Ta7CrN8 (P-3m1)

Ta7CrN8 was built from Mo7CrN8 (P3m1; itself made from MoN by substitution) by replacing Mo by Ta.

We optimised the atoms and lattice with plane-wave PBEsol in Quantum ESPRESSO, keeping the symmetry. For comparison we relaxed it with the machine-learned potential SevenNet-l3i5.

Computing times, on virtual CPUs of a shared server
Method | k-points | One run
PBEsol (Quantum ESPRESSO) | 6×6×6 | 3.7 min on 8 CPUs
SevenNet-l3i5 | n/a | 2.3 s on 1 CPU
One run is the wall time to compute the 16-atom cell from scratch, at fixed geometry with those k-points, plus any analysis of its bands, orbitals and charges, which differs between methods.

The density of states is a broadened average over interpolated bands, and can be 20% or more from the value at the Fermi level itself. The properties listed below are for a state with no moment on Cr.

Property | PBEsol | SevenNet-l3i5
Formation energy (eV/atom) | −1.076 | −0.851
Volume per atom (Å³) | 10.30 | 10.74
Bulk modulus (GPa) | n/a | 303
Density of states within 0.4 eV of E_F (states/eV per atom) | 0.36 | n/a

It has no band gap in PBEsol, and the states at the Fermi level are mainly Ta d and Cr d.

At 0 K, SevenNet-l3i5 finds it unstable, with imaginary vibration at the zone centre (down to 242i cm⁻¹).

The crystal is trigonal (P-3m1). Its primitive cell in extended XYZ format, in Å:
16
Lattice="-2.8729 4.976 0 -2.8729 -4.976 0 0 0 5.7643" pbc="T T T"
N -2.873 3.341 4.239
N -4.33 -0.818 1.42
N -1.416 -0.818 1.42
N -4.33 0.818 4.239
N -1.416 0.818 4.239
N -2.873 -3.341 1.42
N -2.873 1.659 1.398
N -2.873 -1.659 4.262
Cr 0 0 2.83
Ta -2.873 0 2.83
Ta -1.436 -2.488 5.712
Ta -4.309 -2.488 5.712
Ta -1.436 2.488 2.83
Ta -4.309 2.488 2.83
Ta -2.873 0 5.712
Ta 0 0 5.712